Magnetic moments of Li4Sc3Mn3O12 (F222)

The starting structure is that of Li4Cr3Mn3O12 (F222), with Cr replaced by Sc.

VASP relaxed the atoms and the lattice in PBE+U, with PBE PAW potentials (Li_sv, O, Sc_sv, Mn_pv), a 520 eV cutoff, Gaussian smearing of 0.05 eV, U = 3.9 eV on Mn d and 5×5×5 k-points along the computed cell's own vectors. r2SCAN was run once at that geometry, with no U, from the same starting spins. The spins are collinear and spin–orbit coupling is left out, so no moment has an orbital part. An atom's moment is the part within a sphere round it, so the atoms' moments needn't add up to the cell's. In a test, such moments on V to Ni lay typically 0.2 to 0.4 μB from measured ordered moments. In a test, a search of spin orders like the one below ended with antiparallel spins for three in four known antiferromagnets, and with parallel ones for seven in eight ferromagnets.

Computing times, on virtual CPUs of a shared server
Method | k-points | Work | Runs | Total CPU time
PBE+U (VASP) | 5×5×5 | 1 cell of 22 atoms, relaxed | 6 | 6 h
r2SCAN (VASP) | 5×5×5 | 1 cell of 22 atoms, fixed geometry | 1 | 63 min
A total includes any relaxation, mostly from another method's geometry, and further runs for band edges, spin states, other properties or references, whose cells and meshes can differ.

In a metal, r2SCAN tends to overstate moments. The PBE+U formation energy is against the pure elements, each relaxed by the same method but with no U on Mn. It includes the fitted corrections of Wang et al. (2021) that the Materials Project uses: −0.687 eV for each O and −1.668 eV for each Mn. In a test on known compounds, such values lay typically 0.05 eV per atom from measured enthalpies, and over 0.18 in one case of ten. It doesn't show whether the crystal is stable against other compounds.

The crystal is orthorhombic (F222). Its 22-atom cell in JSON:
{"lattice_angstrom": [[2.8674, 4.7465, 0.0], [-2.8674, 4.7465, 0.0], [2.8674, 0.0, 8.6144]], "species": ["Li", "Li", "Li", "Li", "O", "O", "O", "O", "O", "O", "O", "O", "O", "O", "O", "O", "Sc", "Sc", "Sc", "Mn", "Mn", "Mn"], "fractional": [[0.1714, 0.8286, 0.6572], [0.8286, 0.1714, 0.3428], [0.5804, 0.9196, 0.8393], [0.9196, 0.5804, 0.1607], [0.7977, 0.7977, 0.0], [0.5578, 0.8477, 0.3226], [0.6488, 0.3056, 0.1799], [0.8477, 0.5578, 0.6774], [0.8743, 0.1713, 0.8201], [0.1713, 0.8743, 0.1799], [0.9759, 0.9759, 0.5], [0.1196, 0.4749, 0.3226], [0.2023, 0.2023, 0.0], [0.3056, 0.6488, 0.8201], [0.4749, 0.1196, 0.6774], [0.5241, 0.5241, 0.5], [0.0865, 0.4135, 0.827], [0.4135, 0.0865, 0.173], [0.75, 0.75, 0.5], [0.0, 0.0, 0.0], [0.3366, 0.6634, 0.3268], [0.6634, 0.3366, 0.6732]]}

Spin moments in μB, in the same order of atoms:
PBE+U: 0.00 0.00 0.00 0.00 −0.04 −0.03 −0.10 −0.03 −0.10 −0.10 −0.08 −0.03 −0.04 −0.10 −0.03 −0.08 0.02 0.02 0.02 3.68 3.44 3.44
r2SCAN: 0.00 0.00 0.00 0.00 0.00 0.00 −0.03 0.00 −0.03 −0.03 −0.03 0.00 0.00 −0.03 0.00 −0.03 0.02 0.02 0.02 3.46 3.21 3.21

Property | Method and value
Net spin moment of the 22-atom cell | PBE+U gives 10.00 μB, r2SCAN gives 10.00 μB
Formation energy | PBE+U gives −2.704 eV/atom
Volume | PBE+U gives 10.66 Å³ per atom

In PBE+U the state given has parallel spins, and no gap or one of under 0.1 eV. Its spins started with sizes of 5 μB on Mn. The crystal was first relaxed from a start with parallel spins, and two other patterns of signs were then tried at that geometry. The first state is the one given. The nearest other had antiparallel spins that don't cancel, with a net moment of 4.00 μB for this cell, and lay 94 meV per atom of Mn above it. An order that wasn't tried may lie lower. The relaxation kept the symmetry of the atoms and their starting spins. Any distortions of under 0.02 Å were then averaged out.